CdPbSi (P63/mmc)

This crystal was built from LiPbGe (P63mc; itself made from LiGaGe by substitution) by replacing Ge by Si, then replacing Li by In, then replacing In by Cd.

Method
Our DFT code relaxed the cell in r2SCAN, with our DFT code's soft PAW datasets, plane waves to 500 eV, Gaussian smearing of 0.1 eV. A copy was also relaxed with PBEsol (GPAW) and the machine-learned potential PET-MAD-S 1.6.

Computing times, on virtual CPUs of a shared Intel Xeon (Granite Rapids) server
Method | k-points | One run
r2SCAN (our DFT code) | 8×8×6 | 56 s on 1 CPU
r2SCAN (VASP) | 8×8×6 | not given
PBEsol (GPAW) | 8×8×6 | not given
MS2 (VASP) | 8×8×6 | not given
PET-MAD-S 1.6 | n/a | under 1 s on 1 CPU
One run is the wall time to compute the 6-atom cell from scratch, at fixed geometry with those k-points, plus any analysis of its bands, orbitals and charges, which differs between methods.

A machine-learned potential finds that this structure, once disturbed, distorts and gains at least 70 meV per atom. The density of states is a broadened average over interpolated bands, and can be 20% or more from the value at the Fermi level itself.

Structure
The crystal is hexagonal, P63/mmc (No. 194), with a = 5.258 Å, c = 5.926 Å. Its sites are Cd 2a (0, 0, 0); Si 2c (1/3, 2/3, 1/4); Pb 2d (2/3, 1/3, 1/4).

Properties
Property | r2SCAN | PBEsol | PET-MAD-S 1.6
Formation energy (eV/atom) | 0.460 | 0.378 | 0.465
Volume per atom (Å³) | 23.65 | 22.69 | 23.45
Density of states at E_F (states/eV per atom) | 0.44 | 0.46 | n/a

It has no band gap in r2SCAN. With 11×11×8 k-points in place of 8×8×6, r2SCAN gives a density of states at E_F of 0.48 states/eV per atom.

Stability
At 0 K, PET-MAD-S 1.6 finds it unstable against strain. In r2SCAN it is unstable against its elements.